Relaxed structures: CaBe2Ge2

In CaBe2Ge2, every Ca atom was replaced by Li, Na or Cd. Each began in the structure of CaBe2Ge2, and the atoms and the lattice relaxed within its symmetry.

CaBe2Ge2 (P4/nmm), relaxed in r2SCAN (VASP):
{"group": "P4/nmm", "origin": 2, "cell": {"a": 4.009, "c": 9.861}, "sites": [["Be", "2b", 0.25, 0.75, 0.5], ["Be", "2c", 0.25, 0.25, 0.8645], ["Ca", "2c", 0.25, 0.25, 0.2553], ["Ge", "2a", 0.25, 0.75, 0], ["Ge", "2c", 0.25, 0.25, 0.6319]]}

CaBe2Ge2 (P4/nmm), relaxed in WC (GPAW):
{"group": "P4/nmm", "origin": 2, "cell": {"a": 3.996, "c": 9.827}, "sites": [["Be", "2b", 0.25, 0.75, 0.5], ["Be", "2c", 0.25, 0.25, 0.8645], ["Ca", "2c", 0.25, 0.25, 0.2551], ["Ge", "2a", 0.25, 0.75, 0], ["Ge", "2c", 0.25, 0.25, 0.6323]]}

LiBe2Ge2 (P4/nmm), relaxed in r2SCAN (VASP):
{"group": "P4/nmm", "origin": 2, "cell": {"a": 3.75, "c": 10.21}, "sites": [["Be", "2b", 0.25, 0.75, 0.5], ["Be", "2c", 0.25, 0.25, 0.8541], ["Ge", "2a", 0.25, 0.75, 0], ["Ge", "2c", 0.25, 0.25, 0.6376], ["Li", "2c", 0.25, 0.25, 0.285]]}

LiBe2Ge2 (P4/nmm), relaxed in PBE (Quantum ESPRESSO):
{"group": "P4/nmm", "origin": 2, "cell": {"a": 3.778, "c": 10.261}, "sites": [["Be", "2b", 0.25, 0.75, 0.5], ["Be", "2c", 0.25, 0.25, 0.8548], ["Ge", "2a", 0.25, 0.75, 0], ["Ge", "2c", 0.25, 0.25, 0.6381], ["Li", "2c", 0.25, 0.25, 0.2818]]}

LiBe2Ge2 (P4/nmm), relaxed in WC (GPAW):
{"group": "P4/nmm", "origin": 2, "cell": {"a": 3.756, "c": 10.226}, "sites": [["Be", "2b", 0.25, 0.75, 0.5], ["Be", "2c", 0.25, 0.25, 0.8548], ["Ge", "2a", 0.25, 0.75, 0], ["Ge", "2c", 0.25, 0.25, 0.6382], ["Li", "2c", 0.25, 0.25, 0.2759]]}

NaBe2Ge2 (P4/nmm), relaxed in PBE (Quantum ESPRESSO):
{"group": "P4/nmm", "origin": 2, "cell": {"a": 3.906, "c": 10.308}, "sites": [["Be", "2b", 0.25, 0.75, 0.5], ["Be", "2c", 0.25, 0.25, 0.8573], ["Ge", "2a", 0.25, 0.75, 0], ["Ge", "2c", 0.25, 0.25, 0.6342], ["Na", "2c", 0.25, 0.25, 0.2582]]}

NaBe2Ge2 (P4/nmm), relaxed in WC (GPAW):
{"group": "P4/nmm", "origin": 2, "cell": {"a": 3.877, "c": 10.264}, "sites": [["Be", "2b", 0.25, 0.75, 0.5], ["Be", "2c", 0.25, 0.25, 0.8573], ["Ge", "2a", 0.25, 0.75, 0], ["Ge", "2c", 0.25, 0.25, 0.6346], ["Na", "2c", 0.25, 0.25, 0.2576]]}

CdBe2Ge2 (P4/nmm), unstable to distortion according to a learned potential, relaxed in r2SCAN (VASP):
{"group": "P4/nmm", "origin": 2, "cell": {"a": 3.909, "c": 10.207}, "sites": [["Be", "2b", 0.25, 0.75, 0.5], ["Be", "2c", 0.25, 0.25, 0.8602], ["Cd", "2c", 0.25, 0.25, 0.2576], ["Ge", "2a", 0.25, 0.75, 0], ["Ge", "2c", 0.25, 0.25, 0.6363]]}

CdBe2Ge2 (P4/nmm), unstable to distortion according to a learned potential, relaxed in PBE (Quantum ESPRESSO):
{"group": "P4/nmm", "origin": 2, "cell": {"a": 3.936, "c": 10.277}, "sites": [["Be", "2b", 0.25, 0.75, 0.5], ["Be", "2c", 0.25, 0.25, 0.8593], ["Cd", "2c", 0.25, 0.25, 0.2564], ["Ge", "2a", 0.25, 0.75, 0], ["Ge", "2c", 0.25, 0.25, 0.6355]]}

CdBe2Ge2 (P4/nmm), unstable to distortion according to a learned potential, relaxed in WC (GPAW):
{"group": "P4/nmm", "origin": 2, "cell": {"a": 3.886, "c": 10.226}, "sites": [["Be", "2b", 0.25, 0.75, 0.5], ["Be", "2c", 0.25, 0.25, 0.8584], ["Cd", "2c", 0.25, 0.25, 0.2574], ["Ge", "2a", 0.25, 0.75, 0], ["Ge", "2c", 0.25, 0.25, 0.6364]]}

NaBe2Ge2 (P4/nmm), held on the lattice of CaBe2Ge2, relaxed in r2SCAN (VASP):
{"group": "P4/nmm", "origin": 2, "cell": {"a": 4.009, "c": 9.86}, "sites": [["Be", "2b", 0.25, 0.75, 0.5], ["Be", "2c", 0.25, 0.25, 0.8605], ["Ge", "2a", 0.25, 0.75, 0], ["Ge", "2c", 0.25, 0.25, 0.6321], ["Na", "2c", 0.25, 0.25, 0.2581]]}

NaBe2Ge2 (P4/nmm), held on the lattice of CaBe2Ge2, relaxed in PBE (Quantum ESPRESSO):
{"group": "P4/nmm", "origin": 2, "cell": {"a": 4.027, "c": 9.886}, "sites": [["Be", "2b", 0.25, 0.75, 0.5], ["Be", "2c", 0.25, 0.25, 0.8609], ["Ge", "2a", 0.25, 0.75, 0], ["Ge", "2c", 0.25, 0.25, 0.632], ["Na", "2c", 0.25, 0.25, 0.2595]]}

NaBe2Ge2 (P4/nmm), held on the lattice of CaBe2Ge2, relaxed in WC (GPAW):
{"group": "P4/nmm", "origin": 2, "cell": {"a": 3.996, "c": 9.827}, "sites": [["Be", "2b", 0.25, 0.75, 0.5], ["Be", "2c", 0.25, 0.25, 0.8609], ["Ge", "2a", 0.25, 0.75, 0], ["Ge", "2c", 0.25, 0.25, 0.6321], ["Na", "2c", 0.25, 0.25, 0.259]]}
